Crystal record: FeNbO2F2 (Imma)

The starting structure is that of SbFeO2F2 (C2/c), with Sb replaced by Nb.

Method
VASP relaxed the atoms and the lattice in PBE+U, with PBE PAW potentials (O, F, Fe_pv, Nb_pv), a 520 eV cutoff, Gaussian smearing of 0.05 eV, U = 5.3 eV on Fe d and 5×5×5 k-points along the computed cell's own vectors. r2SCAN was run once at that geometry, with no U, from the same starting spins. The spins are collinear and spin–orbit coupling is left out, so no moment has an orbital part. An atom's moment is the part within a sphere round it, so the atoms' moments needn't add up to the cell's. In a test, such moments on V to Ni lay typically 0.2 to 0.4 μB from measured ordered moments. In a test, a search of spin orders like the one below ended with antiparallel spins for three in four known antiferromagnets, and with parallel ones for seven in eight ferromagnets.

Computing times, on virtual CPUs of a shared Intel Xeon server
Method | k-points | Work | Runs | Total CPU time
PBE+U (VASP) | 5×5×5 | 1 cell of 12 atoms, relaxed | 16 | 18 h
r2SCAN (VASP) | 5×5×5 | 1 cell of 12 atoms, fixed geometry | 1 | 2 h
A total includes any relaxation, mostly from another method's geometry, and further runs for band edges, spin states, other properties or references, whose cells and meshes can differ.

A machine-learned potential finds that the relaxed structure, once disturbed, distorts and gains about 46 meV per atom or more. The atoms moved far, or the cell changed much in shape, as it relaxed. So its bonds may not be those of the starting structure. In a metal, r2SCAN tends to overstate moments. The PBE+U formation energy is against the pure elements, each relaxed by the same method but with no U on Fe. It includes the fitted corrections of Wang et al. (2021) that the Materials Project uses: −0.687 eV for each O, −0.462 eV for each F and −2.256 eV for each Fe. In a test on known compounds, such values lay typically 0.05 eV per atom from measured enthalpies, and over 0.18 in one case of ten. It doesn't show whether the crystal is stable against other compounds.

Structure
The crystal is orthorhombic (Imma). Its 12-atom cell in extended XYZ format, in Å:
12
Lattice="5.7954 -2.6285 -0.766 5.7954 2.6285 -0.766 -1.945 0 5.1646" pbc="T T T"
O 1.206 0 0.454
O 9.413 0 0.596
O 8.44 0 3.179
O 0.233 0 3.036
F 6.501 -0.202 0.974
F 4.118 -0.202 0.076
F 3.145 0.202 2.659
F 5.528 0.202 3.556
Fe 2.898 1.314 -0.383
Fe 1.925 -1.314 2.199
Nb 5.309 -1.841 0.525
Nb 4.337 1.841 3.107

Spin moments in μB, in the same order of atoms:
PBE+U: 0.03 0.03 0.03 0.03 0.02 0.02 0.02 0.02 3.77 3.77 −0.33 −0.33
r2SCAN: 0.04 0.04 0.04 0.04 0.04 0.04 0.04 0.04 3.62 3.62 0.08 0.08

Results
Net spin moment of the 12-atom cell: PBE+U gives 7.19 μB, r2SCAN gives 7.90 μB
Formation energy: PBE+U gives −2.583 eV/atom
Volume: PBE+U gives 12.46 Å³ per atom

In PBE+U the state given has parallel spins, and no gap or one of under 0.1 eV. Its spins started with sizes of 5 μB on Fe and 0.6 μB on Nb. The crystal was first relaxed from a start with parallel spins, and two other patterns of signs were then tried at that geometry. The first state is the one given. The nearest other had antiparallel spins that cancel, and lay 4 meV per atom of Fe above it. So small a difference leaves the true order open. The relaxation kept the symmetry of the atoms and their starting spins. Any distortions of under 0.02 Å were then averaged out. The crystal started in the space group C2/c and ended in Imma. r2SCAN reached another spin state than PBE+U did.